Relaxed structures: Sb3GaSe4Te2

Sheets with different numbers of (100) layers were taken from layered Sb3GaSe4Te2, stacked as in the bulk. Indices refer to the conventional cell of the ordered crystal (Cm). Each sheet stands free in vacuum, and its atoms and in-plane lattice relaxed.

Sb3GaSe4Te2 (Cm), relaxed in LDA (CP2K):
{"group": "Cm", "cell": {"a": 18.74, "b": 4.027, "c": 7.036, "beta": 96.68}, "sites": [["Ga", "2a", 0.0993, 0, 0.7023], ["Sb", "2a", 0.1043, 0.5, 0.1991], ["Sb", "2a", 0.4112, 0.5, 0.3071], ["Sb", "2a", 0.4153, 0, 0.8018], ["Se", "2a", 0.0097, 0, 0.9795], ["Se", "2a", 0.0124, 0.5, 0.5257], ["Se", "2a", 0.33, 0, 0.1217], ["Se", "2a", 0.3305, 0.5, 0.604], ["Te", "2a", 0.1841, 0.5, 0.8754], ["Te", "2a", 0.1906, 0, 0.4124]]}

A sheet of Sb3GaSe4Te2 (Cm), 1 layer, relaxed in LDA (CP2K):
10
Lattice="3.9971 0 0 0 6.9904 0 0 0 19.8248" pbc="T T F"
Se 0 2.43 6.554
Se 1.999 5.749 6.588
Sb 1.999 1.203 8.105
Sb 0 4.643 8.088
Se 0 0.168 9.906
Se 1.999 3.34 9.972
Ga 0 2.29 11.569
Sb 1.999 5.827 11.674
Te 1.999 1.288 13.151
Te 0 4.501 13.278

A sheet of Sb3GaSe4Te2 (Cm), 2 layers, relaxed in LDA (CP2K):
20
Lattice="4.0119 0 0 0 7.01 0 0 0 29.3872" pbc="T T F"
Se 0 2.417 6.669
Se 2.006 5.743 6.712
Sb 2.006 1.192 8.221
Sb 0 4.631 8.2
Se 0 0.154 10.008
Se 2.006 3.323 10.086
Ga 0 2.277 11.683
Sb 2.006 5.826 11.772
Te 2.006 1.258 13.272
Te 0 4.516 13.387
Se 2.006 3.497 16.018
Se 0 6.882 16.003
Sb 2.006 5.762 17.524
Sb 0 2.293 17.591
Se 2.006 1.25 19.369
Se 0 4.452 19.411
Ga 2.006 3.401 21.018
Sb 0 6.938 21.131
Te 0 2.391 22.592
Te 2.006 5.609 22.73
